Crystal record: Ag2NiPtO4 (Pc)

The starting structure is that of Ag2ZnGeO4 (Pc), with Zn replaced by Ni, and Ge replaced by Pt.

Method
VASP relaxed the atoms and the lattice in PBE+U, with PBE PAW potentials (O, Ni_pv, Ag, Pt), a 520 eV cutoff, Gaussian smearing of 0.05 eV, U = 6.2 eV on Ni d and 5×4×4 k-points along the computed cell's own vectors. r2SCAN was run once at that geometry, with no U, from the same starting spins. The spins are collinear and spin–orbit coupling is left out, so no moment has an orbital part. An atom's moment is the part within a sphere round it, so the atoms' moments needn't add up to the cell's. In a test, such moments on V to Ni lay typically 0.2 to 0.4 μB from measured ordered moments. In a test, a search of spin orders like the one below ended with antiparallel spins for three in four known antiferromagnets, and with parallel ones for seven in eight ferromagnets.

Computing times, on virtual CPUs of a shared server
Method | k-points | Work | Runs | Total CPU time
PBE+U (VASP) | 5×4×4 | 1 cell of 16 atoms, relaxed | 10 | 7.2 h
r2SCAN (VASP) | 5×4×4 | 1 cell of 16 atoms, fixed geometry | 1 | 2 h
A total includes any relaxation, mostly from another method's geometry, and further runs for band edges, spin states, other properties or references, whose cells and meshes can differ.

A machine-learned potential finds that the relaxed structure, once disturbed, distorts and gains about 53 meV per atom or more. The atoms moved far, or the cell changed much in shape, as it relaxed. So its bonds may not be those of the starting structure. The PBE+U formation energy is against the pure elements, each relaxed by the same method but with no U on Ni. It includes the fitted corrections of Wang et al. (2021) that the Materials Project uses: −0.687 eV for each O and −2.541 eV for each Ni. In a test on known compounds, such values lay typically 0.05 eV per atom from measured enthalpies, and over 0.18 in one case of ten. It doesn't show whether the crystal is stable against other compounds.

Structure
The crystal is monoclinic (Pc). Its 16-atom cell in POSCAR format:
Ag2NiPtO4
1.0
5.9282 0 -0.2427
0 5.5606 0
-6.1641 0 6.843
O Ni Ag Pt
8 2 4 2
Direct
0.5642 0.1597 0.7642
0.5642 0.8403 0.2642
0.2215 0.6345 0.4634
0.2215 0.3654 0.9634
0.1276 0.6645 0.7236
0.9435 0.2061 0.5182
0.1276 0.3355 0.2236
0.9435 0.7939 0.0182
0.0355 0.8718 0.5084
0.0355 0.1282 0.0084
0.5455 0.1343 0.5108
0.5455 0.8657 0.0108
0.7416 0.3507 0.2063
0.7416 0.6493 0.7063
0.3187 0.6702 0.2971
0.3187 0.3298 0.7971

Spin moments in μB, in the same order of atoms:
PBE+U: −0.04 0.04 0.02 −0.02 0.04 0.03 −0.04 −0.03 1.75 −1.75 0.00 0.00 0.00 0.00 0.02 −0.02
r2SCAN: −0.09 0.09 0.07 −0.07 0.10 0.07 −0.10 −0.07 1.58 −1.58 −0.01 0.01 0.00 0.00 0.03 −0.03

Results
Net spin moment of the 16-atom cell: PBE+U gives 0.00 μB, r2SCAN gives 0.00 μB
Formation energy: PBE+U gives −0.489 eV/atom
Volume: PBE+U gives 13.58 Å³ per atom

In PBE+U the state given has antiparallel spins that cancel, and a gap at the computed k-points. Its spins started with sizes of 3 μB on Ni. The crystal was first relaxed from a start with parallel spins, and one other pattern of signs was then tried at that geometry. That lay 1 meV per atom of Ni below the first state, so it was relaxed in its turn and is the one given. The first had parallel spins, with a net moment of 4.00 μB for this cell. So small a difference leaves the true order open. The relaxation kept the symmetry of the atoms and their starting spins. Any distortions of under 0.02 Å were then averaged out.